Relaxed structures from a DFT study of La on C's site in SiC (F-43m); La relaxed off the site

They can include metastable forms, forms that only their symmetry keeps from distorting, and reference structures, such as a clean host or a free molecule. Many lattices were held, and may come from another functional.

A supercell with the defect (31 C, 1 La and 32 Si atoms, charge +3), relaxed in r2SCAN:
64
Lattice="0 8.7081 0 -8.7081 0 0 0 0 8.7081" pbc="T T T"
Si -6.539 6.536 0.02
C -1.148 3.317 1.047
La -6.759 1.091 1.087
C -3.233 1.091 1.088
C -5.38 3.302 1.071
C -7.62 5.445 1.088
C -3.248 5.445 1.088
C -5.38 7.588 1.104
C -1.148 7.573 1.128
Si -4.269 2.187 2.184
Si -6.539 4.353 2.155
Si -2.187 4.379 2.183
Si -4.292 6.467 2.205
Si -0.009 6.51 2.18
Si -2.2 8.68 2.206
Si -0.297 2.26 2.257
Si -6.018 8.103 2.783
C -7.634 3.193 3.19
C -5.381 1.074 3.299
C -1.148 1.05 3.314
C -3.25 3.277 3.274
C -5.456 5.408 3.269
C -1.087 5.434 3.263
C -7.664 7.574 3.313
C -3.251 7.593 3.293
Si -6.539 2.158 4.35
Si -0.026 4.335 4.332
Si -2.187 2.186 4.376
Si -4.342 4.355 4.352
Si -6.541 6.464 4.423
Si -2.157 6.517 4.37
Si -4.292 8.682 4.419
Si -0.009 8.707 4.377
C -7.62 1.091 5.442
C -3.248 1.091 5.442
C -5.456 3.272 5.405
C -1.087 3.266 5.431
C -7.665 5.445 5.442
C -3.265 5.445 5.442
C -5.455 7.617 5.478
C -1.087 7.624 5.452
Si -6.539 0.023 6.533
Si -4.292 2.208 6.464
Si -0.009 2.183 6.507
Si -6.541 4.426 6.46
Si -2.157 4.373 6.514
Si -4.342 6.535 6.532
Si -2.187 8.703 6.507
Si -0.026 6.555 6.552
C -5.38 1.108 7.585
C -1.148 1.131 7.57
C -7.664 3.316 7.571
C -3.252 3.296 7.59
C -5.456 5.481 7.614
C -1.087 5.455 7.621
C -3.25 7.612 7.609
C -7.634 7.696 7.693
Si -6.017 2.787 8.1
Si -0.297 8.629 8.626
Si -2.2 2.209 8.677
Si -4.292 4.423 8.679
Si -0.009 4.38 8.704
Si -2.186 6.51 8.7
Si -4.269 8.703 8.7

A supercell with the defect (107 C, 1 La and 108 Si atoms, charge +3), relaxed in r2SCAN:
216
Lattice="0 13.0622 0 -13.0622 0 0 0 0 13.0622" pbc="T T T"
Si -8.706 8.704 -0.001
Si -0.005 8.707 0.003
Si -2.223 10.848 0
Si -10.888 10.875 0.032
Si -6.51 10.869 -0.001
C -1.164 3.314 1.045
La -11.071 1.088 1.089
C -7.574 1.088 1.089
C -3.278 1.088 1.089
C -9.715 3.31 1.059
C -5.438 3.276 1.088
C -11.975 5.441 1.074
C -7.587 5.477 1.093
C -3.284 5.462 1.08
C -9.797 7.62 1.089
C -5.435 7.62 1.089
C -1.089 7.62 1.089
C -11.975 9.798 1.104
C -7.587 9.762 1.084
C -3.284 9.777 1.097
C -9.715 11.929 1.118
C -1.164 11.926 1.132
C -5.438 11.963 1.089
Si -10.888 4.365 2.145
Si -8.604 2.185 2.185
Si -4.361 2.182 2.182
Si -0.3 2.238 2.237
Si -6.51 4.37 2.178
Si -2.223 4.391 2.177
Si -8.706 6.535 2.178
Si -4.358 6.539 2.18
Si -0.005 6.533 2.174
Si -10.886 8.691 2.186
Si -6.513 8.682 2.187
Si -2.185 8.696 2.183
Si -8.614 10.805 2.21
Si -4.365 10.864 2.188
Si -0.02 10.851 2.19
Si -6.495 13.047 2.192
Si -2.243 13.037 2.203
Si -10.378 12.454 2.785
C -11.982 3.174 3.174
C -1.164 1.045 3.314
C -9.715 1.059 3.31
C -5.438 1.088 3.276
C -7.6 3.277 3.278
C -3.273 3.268 3.268
C -9.803 5.424 3.253
C -5.438 5.447 3.27
C -1.09 5.435 3.254
C -11.978 7.612 3.267
C -7.619 7.609 3.272
C -3.264 7.611 3.27
C -9.789 9.765 3.284
C -5.441 9.775 3.276
C -1.099 9.784 3.278
C -12.012 11.898 3.342
C -7.573 11.953 3.286
C -3.296 11.953 3.287
Si -0.021 4.336 4.336
Si -10.888 6.522 4.349
Si -10.888 2.145 4.364
Si -6.51 2.178 4.37
Si -2.223 2.177 4.391
Si -8.71 4.355 4.354
Si -4.357 4.36 4.36
Si -6.528 6.527 4.361
Si -2.18 6.526 4.358
Si -8.694 8.681 4.376
Si -4.349 8.695 4.365
Si -0.013 8.687 4.362
Si -6.504 10.857 4.383
Si -2.189 10.872 4.367
Si -8.614 13.03 4.435
Si -0.02 13.049 4.388
Si -4.365 13.051 4.375
Si -10.892 10.781 4.458
C -11.975 1.073 5.442
C -9.803 3.253 5.424
C -5.438 3.27 5.447
C -1.09 3.254 5.435
C -11.977 5.419 5.419
C -7.624 5.439 5.439
C -3.265 5.44 5.44
C -9.802 7.607 5.447
C -5.442 7.613 5.447
C -1.094 7.609 5.445
C -7.587 1.093 5.477
C -3.284 1.08 5.463
C -11.997 9.749 5.49
C -7.617 9.784 5.455
C -3.267 9.787 5.452
C -9.789 11.955 5.474
C -5.441 11.963 5.464
C -1.099 11.962 5.455
Si -8.706 2.178 6.535
Si -4.358 2.18 6.539
Si -0.005 2.174 6.533
Si -10.888 4.35 6.522
Si -6.528 4.361 6.527
Si -2.18 4.358 6.526
Si -8.704 6.53 6.53
Si -4.352 6.531 6.531
Si -0.007 6.524 6.524
Si -6.524 8.699 6.54
Si -2.179 8.702 6.537
Si -4.349 10.875 6.544
Si -10.886 13.054 6.548
Si -2.185 13.056 6.543
Si -10.884 8.685 6.554
Si -8.694 10.863 6.558
Si -0.013 10.877 6.552
Si -6.513 13.052 6.557
C -9.797 1.088 7.62
C -5.435 1.088 7.62
C -1.089 1.088 7.62
C -11.978 3.267 7.612
C -7.619 3.271 7.609
C -3.264 3.27 7.611
C -9.802 5.447 7.607
C -5.442 5.447 7.613
C -1.094 5.445 7.609
C -11.981 7.62 7.62
C -7.622 7.62 7.62
C -3.267 7.62 7.62
C -9.802 9.792 7.632
C -5.442 9.792 7.626
C -1.094 9.794 7.63
C -11.978 11.972 7.627
C -7.619 11.968 7.63
C -3.264 11.969 7.628
Si -8.706 -0.001 8.704
Si -0.005 0.003 8.706
Si -10.886 2.186 8.691
Si -6.513 2.187 8.682
Si -2.185 2.183 8.696
Si -8.694 4.377 8.681
Si -4.349 4.365 8.695
Si -0.013 4.362 8.687
Si -6.524 6.54 8.699
Si -2.179 6.537 8.702
Si -10.884 6.554 8.685
Si -8.704 8.71 8.71
Si -4.352 8.708 8.708
Si -0.007 8.716 8.715
Si -10.888 10.89 8.717
Si -6.528 10.879 8.713
Si -2.18 10.882 8.713
Si -4.358 13.06 8.7
C -11.997 5.49 9.75
C -11.975 1.104 9.798
C -7.587 1.084 9.762
C -3.284 1.097 9.777
C -9.789 3.284 9.766
C -5.441 3.276 9.775
C -1.099 3.277 9.784
C -7.617 5.455 9.784
C -3.267 5.452 9.787
C -9.802 7.632 9.792
C -5.442 7.626 9.793
C -1.094 7.63 9.795
C -11.977 9.82 9.82
C -7.624 9.8 9.8
C -3.265 9.799 9.799
C -9.803 11.986 9.815
C -5.438 11.969 9.793
C -1.09 11.985 9.805
Si -2.223 0 10.848
Si -8.614 2.21 10.804
Si -10.892 4.459 10.781
Si -10.888 0.032 10.875
Si -6.51 -0.001 10.869
Si -4.365 2.188 10.864
Si -0.02 2.19 10.851
Si -6.504 4.383 10.857
Si -2.189 4.367 10.872
Si -4.349 6.545 10.875
Si -8.694 6.558 10.863
Si -0.013 6.552 10.877
Si -10.888 8.717 10.89
Si -6.528 8.713 10.879
Si -2.18 8.713 10.881
Si -8.71 10.885 10.885
Si -4.357 10.879 10.879
Si -0.021 10.904 10.903
C -9.715 1.118 11.93
C -1.164 1.132 11.926
C -12.012 3.341 11.898
C -5.438 1.089 11.963
C -7.573 3.286 11.953
C -3.296 3.286 11.953
C -9.789 5.474 11.955
C -5.441 5.464 11.963
C -1.099 5.455 11.962
C -11.978 7.627 11.972
C -7.619 7.63 11.968
C -3.264 7.628 11.969
C -9.803 9.815 11.987
C -5.438 9.792 11.97
C -1.09 9.804 11.986
C -7.6 11.962 11.962
C -3.273 11.971 11.971
C -11.982 12.065 12.065
Si -10.378 2.786 12.454
Si -6.495 2.192 13.047
Si -2.243 2.203 13.037
Si -8.614 4.435 13.029
Si -0.02 4.388 13.049
Si -0.3 13.002 13.002
Si -4.365 4.375 13.051
Si -10.886 6.548 13.054
Si -2.185 6.543 13.056
Si -6.513 6.558 13.052
Si -4.358 8.701 13.059
Si -8.604 13.054 13.054
Si -4.361 13.057 13.057

A supercell with the defect (31 C, 1 La and 32 Si atoms, charge +3), relaxed in HSE06 with r2SCAN's correction to the forces for the k-mesh:
64
Lattice="0 8.6873 0 -8.6873 0 0 0 0 8.6873" pbc="T T T"
Si -6.52 6.521 0.022
C -1.145 3.306 1.044
La -6.731 1.082 1.091
C -3.224 1.085 1.087
C -5.367 3.289 1.065
C -7.601 5.429 1.087
C -3.236 5.428 1.087
C -5.365 7.567 1.109
C -1.144 7.552 1.129
Si -6.52 4.34 2.149
Si -4.256 2.18 2.179
Si -0.298 2.247 2.245
Si -2.177 4.366 2.179
Si -4.275 6.446 2.199
Si -0.005 6.493 2.175
Si -2.195 8.657 2.203
Si -5.998 8.081 2.779
C -7.616 3.175 3.177
C -1.144 1.043 3.308
C -5.365 1.064 3.293
C -3.242 3.267 3.269
C -5.444 5.395 3.264
C -1.083 5.418 3.257
C -7.641 7.551 3.309
C -3.247 7.57 3.29
Si -6.52 2.15 4.339
Si -4.332 4.344 4.343
Si -0.023 4.319 4.318
Si -2.178 2.18 4.365
Si -6.53 6.443 4.417
Si -2.149 6.499 4.361
Si -4.276 8.661 4.413
Si -0.005 8.685 4.367
C -7.601 1.085 5.431
C -3.237 1.086 5.431
C -5.444 3.261 5.399
C -1.084 3.255 5.42
C -7.653 5.429 5.431
C -3.258 5.429 5.431
C -1.083 7.603 5.442
C -5.444 7.596 5.465
Si -4.276 2.199 6.446
Si -6.53 4.419 6.441
Si -6.521 0.024 6.52
Si -0.006 2.177 6.49
Si -2.15 4.362 6.498
Si -4.332 6.517 6.516
Si -0.023 6.542 6.541
Si -2.177 8.681 6.494
C -5.367 1.108 7.571
C -1.145 1.128 7.554
C -7.642 3.309 7.551
C -3.249 3.287 7.573
C -1.084 5.44 7.605
C -5.444 5.46 7.599
C -3.242 7.591 7.593
C -7.616 7.683 7.685
Si -6.006 2.776 8.084
Si -0.298 8.615 8.613
Si -2.195 2.205 8.655
Si -4.276 4.414 8.661
Si -0.006 4.37 8.683
Si -2.178 6.495 8.68
Si -4.256 8.681 8.68

A supercell with the defect (31 C, 1 La and 32 Si atoms, charge +3), relaxed in PBEsol with r2SCAN's correction to the forces for the k-mesh:
64
Lattice="0 8.7165 0 -8.7165 0 0 0 0 8.7165" pbc="T T T"
Si -6.543 6.545 0.022
C -1.149 3.318 1.047
La -6.755 1.091 1.088
C -3.233 1.089 1.091
C -5.385 3.299 1.075
C -7.626 5.447 1.091
C -3.246 5.446 1.091
C -5.385 7.596 1.11
C -1.149 7.576 1.135
Si -4.273 2.186 2.185
Si -6.543 4.354 2.156
Si -2.184 4.379 2.188
Si -4.289 6.467 2.203
Si -0.006 6.514 2.182
Si -2.203 8.686 2.21
Si -0.295 2.256 2.255
Si -6.015 8.102 2.794
C -7.641 3.188 3.191
C -1.149 1.045 3.321
C -5.386 1.07 3.301
C -3.254 3.278 3.281
C -5.464 5.417 3.274
C -1.087 5.436 3.268
C -7.671 7.579 3.317
C -3.261 7.597 3.3
Si -0.024 4.331 4.331
Si -6.543 2.158 4.352
Si -2.184 2.19 4.378
Si -4.346 4.359 4.357
Si -6.552 6.464 4.433
Si -2.157 6.522 4.375
Si -4.289 8.693 4.429
Si -0.006 8.714 4.382
C -7.626 1.089 5.449
C -5.464 3.272 5.415
C -1.087 3.265 5.439
C -3.269 5.447 5.449
C -3.246 1.089 5.45
C -7.683 5.446 5.451
C -5.464 7.622 5.48
C -1.087 7.628 5.46
Si -6.543 0.024 6.543
Si -4.292 2.207 6.466
Si -0.005 2.184 6.514
Si -6.55 4.431 6.465
Si -2.157 4.376 6.52
Si -4.346 6.539 6.537
Si -2.184 8.708 6.517
Si -0.024 6.566 6.565
C -5.385 1.105 7.598
C -1.149 1.133 7.579
C -7.671 3.312 7.584
C -3.26 3.298 7.598
C -5.464 5.481 7.624
C -1.087 5.457 7.631
C -3.254 7.616 7.619
C -7.641 7.706 7.708
Si -6.01 2.798 8.099
Si -0.295 8.641 8.64
Si -2.203 2.212 8.685
Si -4.291 4.43 8.689
Si -0.005 4.382 8.713
Si -2.184 6.518 8.707
Si -4.273 8.711 8.71
